Triclinic Ba4SbAs3 from first principles

This crystal was derived from BaSb (P-62m) by relaxing it anew from a structure of space group C2/m, then replacing 75% of the Sb by As in an ordered pattern.

How was it computed?
r2SCAN: meta-GGA DFT (VASP), gave the structure
HSE06: hybrid DFT (VASP), at the r2SCAN geometry
PBEsol: plane-wave DFT (VASP), relaxed for itself
PET-OMat-S: machine-learned potential, relaxed for itself

Computing times, on virtual CPUs of a shared Intel Xeon server
Method | k-points | One run
r2SCAN (VASP) | 6×5×5 | not given
r2SCAN (GPAW) | 6×5×5 | 7.5 min on 8 CPUs
PBEsol (VASP) | 6×5×5 | not given
rMS-RPBEl (VASP) | 6×5×5 | not given
HSE06 (VASP) | 3×3×3 | not given
PET-OMat-S | n/a | under 1 s on 1 CPU
One run is the wall time to compute the 8-atom cell from scratch, at fixed geometry with those k-points, plus any analysis of its bands, orbitals and charges, which differs between methods.

Spin-orbit coupling is left out of the properties listed below, though the crystal holds Sb. The density of states is a broadened average over interpolated bands, and can be 20% or more from the value at the Fermi level itself.

Where are the atoms?
The crystal is triclinic (P1). Its primitive cell in fractional coordinates:
a, b, c = 6.388, 6.96, 6.99 Å; α, β, γ = 84.35°, 82.02°, 111.09°
As 0.8211 0.3675 0.9556
As 0.8137 0.8615 0.4568
As 0.1722 0.6281 0.0399
Sb 0.1828 0.1419 0.5513
Ba 0.2541 0.1791 0.0511
Ba 0.2544 0.68 0.559
Ba 0.7372 0.8109 0.9513
Ba 0.7645 0.331 0.435

What does the calculation predict?
Property | Method and value
Band gap (eV) | r2SCAN gives 0.12, HSE06 gives 0.37, PBEsol gives 0.00
Formation energy (eV/atom) | r2SCAN gives −1.215, PBEsol gives −1.012, PET-OMat-S gives −0.960
Volume per atom (Å³) | r2SCAN gives 35.43, PBEsol gives 33.62, PET-OMat-S gives 36.18
Bulk modulus (GPa) | PET-OMat-S gives 29
Density of states within 0.4 eV of E_F (states/eV per atom) | PBEsol gives 0.27

What is known of its stability?
At 0 K, PET-OMat-S finds no imaginary vibration in a supercell of 64 atoms. Its r2SCAN energy of mixing from BaSb and BaAs in the C2/m structure is +18 meV/atom.